Crystal record: Na2TlScCl6 (P4/mmm)

This crystal was derived from Cs2TlInCl6 (P4/mmm; itself made from CsPbI3 by substitution) by replacing In by Sc, then replacing Cs by Na.

Structure relaxed by r2SCAN in the program VASP. Relaxed separately: PBEsol (VASP) and the machine-learned potential PET-OMAD-S.

Computing times, on virtual CPUs of a shared Intel Xeon server
Method | k-points | One run
r2SCAN (VASP) | 7×7×4 | 3.8 min on 4 CPUs
PBEsol (VASP) | 7×7×4 | 5.2 min on 1 CPU
PET-OMAD-S | n/a | under 1 s on 1 CPU
One run is the wall time to compute the 10-atom cell from scratch, at fixed geometry with those k-points, plus any analysis of its bands, orbitals and charges, which differs between methods.

A machine-learned potential finds that this structure, once disturbed, distorts and gains at least 225 meV per atom.

Method | Formation energy (eV/atom) | Volume per atom (Å³)
r2SCAN | −1.703 | 32.79
PBEsol | −1.500 | 31.58
PET-OMAD-S | −1.509 | 31.31

It has no band gap in r2SCAN. Local-orbital rev-vdW-DF2 in the program CP2K has no result, as its relaxation didn't settle in 14 steps.

At 0 K, PET-OMAD-S finds it unstable, with imaginary vibration at the zone centre (down to 150i cm⁻¹).

{"space_group": "P4/mmm (No. 123)", "abc_angstrom": [5.464, 5.464, 10.985], "angles": [90, 90, 90], "sites": [["Cl", "2f", 0, 0.5, 0], ["Cl", "2g", 0, 0, 0.2178], ["Cl", "2e", 0, 0.5, 0.5], ["Sc", "1a", 0, 0, 0], ["Na", "2h", 0.5, 0.5, 0.3423], ["Tl", "1b", 0, 0, 0.5]]}

Sc has 6 Cl at 2.39 to 2.73 Å; Tl has 6 Cl at 2.73 to 3.10 Å.